Relaxed structures: NbSe2

The amount of Te in NbSe2 was varied, by putting it in place of one Se atom (site 1 of 4) in cells of 36 and 12 atoms. In each cell the atoms and the lattice relaxed.

Te substituting for Se (site 1 of 4) in NbSe2 (P-6m2), 4.17% Te, relaxed in r2SCAN+D3(BJ) (VASP):
{"group": "P31m", "cell": {"a": 6.006, "c": 25.344}, "sites": [["Nb", "1a", 0, 0, 0.2459], ["Nb", "1a", 0, 0, 0.7528], ["Nb", "1a", 0, 0, 0.9993], ["Nb", "2b", "1/3", "2/3", 0.2458], ["Nb", "2b", "1/3", "2/3", 0.7528], ["Nb", "2b", "1/3", "2/3", 0.9993], ["Nb", "3c", 0, 0.6619, 0.5036], ["Se", "1a", 0, 0, 0.5667], ["Se", "2b", "1/3", "2/3", 0.4375], ["Se", "2b", "1/3", "2/3", 0.5693], ["Se", "3c", 0, 0.3331, 0.6871], ["Se", "3c", 0, 0.3332, 0.1807], ["Se", "3c", 0, 0.3334, 0.8178], ["Se", "3c", 0, 0.334, 0.3114], ["Se", "3c", 0, 0.6667, 0.0646], ["Se", "3c", 0, 0.6667, 0.934], ["Te", "1a", 0, 0, 0.4281]]}

Te substituting for Se (site 1 of 4) in NbSe2 (P-6m2), 4.17% Te, relaxed in rev-vdW-DF2 (Quantum ESPRESSO):
{"group": "P31m", "cell": {"a": 6.002, "c": 25.29}, "sites": [["Nb", "1a", 0, 0, 0.2456], ["Nb", "1a", 0, 0, 0.7532], ["Nb", "1a", 0, 0, 0.9994], ["Nb", "2b", "1/3", "2/3", 0.2457], ["Nb", "2b", "1/3", "2/3", 0.7531], ["Nb", "2b", "1/3", "2/3", 0.9994], ["Nb", "3c", 0, 0.6617, 0.5034], ["Se", "1a", 0, 0, 0.5674], ["Se", "2b", "1/3", "2/3", 0.4365], ["Se", "2b", "1/3", "2/3", 0.5699], ["Se", "3c", 0, 0.3331, 0.6866], ["Se", "3c", 0, 0.3332, 0.1797], ["Se", "3c", 0, 0.3334, 0.819], ["Se", "3c", 0, 0.3338, 0.3121], ["Se", "3c", 0, 0.6667, 0.0656], ["Se", "3c", 0, "2/3", 0.9332], ["Te", "1a", 0, 0, 0.4268]]}

Te substituting for Se (site 1 of 4) in NbSe2 (P-6m2), 12.5% Te, relaxed in r2SCAN+D3(BJ) (VASP):
12
Lattice="1.7416 3.0166 0 -3.4833 0 0 0 0 25.6324" pbc="T T T"
Se 0 2.011 1.603
Se -1.742 1.006 4.578
Nb 0 0 6.226
Se -1.742 1.006 7.883
Te 0 0 11.127
Nb 0 2.011 13.065
Se 0 0 14.67
Se -1.742 1.006 17.659
Nb 0 0 19.323
Se -1.742 1.006 20.963
Se 0 2.011 23.929
Nb 0 0 25.585

Te substituting for Se (site 1 of 4) in NbSe2 (P-6m2), 12.5% Te, relaxed in rev-vdW-DF2 (Quantum ESPRESSO):
12
Lattice="1.7404 3.0145 0 -3.4809 0 0 0 0 25.4981" pbc="T T T"
Se 0 2.01 1.63
Se -1.74 1.005 4.524
Nb 0 0 6.19
Se -1.74 1.005 7.862
Te 0 0 11.014
Nb 0 2.01 12.975
Se 0 0 14.604
Se -1.74 1.005 17.556
Nb 0 0 19.239
Se -1.74 1.005 20.896
Se 0 2.01 23.787
Nb 0 0 25.462
